Crystal record: Pb2HgS2Te (I4mm)

Pb2HgS2Te was modelled from Pb2CdS2Te (I4mm; itself made from PbS by substitution) by replacing Cd by Hg.

How was it computed?
Structure relaxed by PBE in the program VASP. Also run on that structure: LAK (VASP). Relaxed separately: the machine-learned potential MACE-MPA-0.

Computing times, on virtual CPUs of a shared server
Method | k-points | One run
PBE (VASP) | 9×9×9 | 3.8 min on 1 CPU
LAK (VASP) | 9×9×9 | 7.6 min on 4 CPUs
MACE-MPA-0 | n/a | under 1 s on 1 CPU
One run is the wall time to compute the 6-atom cell from scratch, at fixed geometry with those k-points, plus any analysis of its bands, orbitals and charges, which differs between methods.

A machine-learned potential finds that this structure, once disturbed, distorts and gains at least 47 meV per atom. The density of states is a broadened average over interpolated bands, and can be 20% or more from the value at the Fermi level itself. The orbitals' densities at the program's own Fermi level add up to more than the PBE density of states. Two such values in three are over 10% too low, and some by half. Spin-orbit coupling is left out of the properties listed below, though the crystal holds Hg, Pb and Te. The formation energy's elemental references include the S8 molecule.

Where are the atoms?
The crystal is tetragonal (I4mm). Its primitive cell in extended XYZ format, in Å:
6
Lattice="0 -4.5136 0 -4.5136 0 0 2.2568 -2.2568 -8.7446" pbc="T T T"
S 0 -4.514 -2.898
S -2.257 -2.257 -5.57
Hg -2.257 -2.257 -3.059
Te -2.257 -2.257 -0.276
Pb 0 -4.514 -0.158
Pb 0 -4.514 -5.528

What does the calculation predict?
Method | Band gap (eV) | Formation energy (eV/atom) | Volume per atom (Å³) | Density of states at E_F (states/eV per atom)
PBE | 0.00 | −0.255 | 29.69 | 0.05
MACE-MPA-0 | n/a | −0.282 | 30.71 | n/a
LAK | 0.14 | n/a | n/a | n/a

It has no band gap in PBE, and the states at the Fermi level are mainly Te p and S p. Local-orbital LDA in the program SIESTA disagrees on the volume per atom, giving 26.55 Å³.

What is known of its stability?
At 0 K, MACE-MPA-0 finds it unstable, with imaginary vibration at the zone centre (down to 82i cm⁻¹).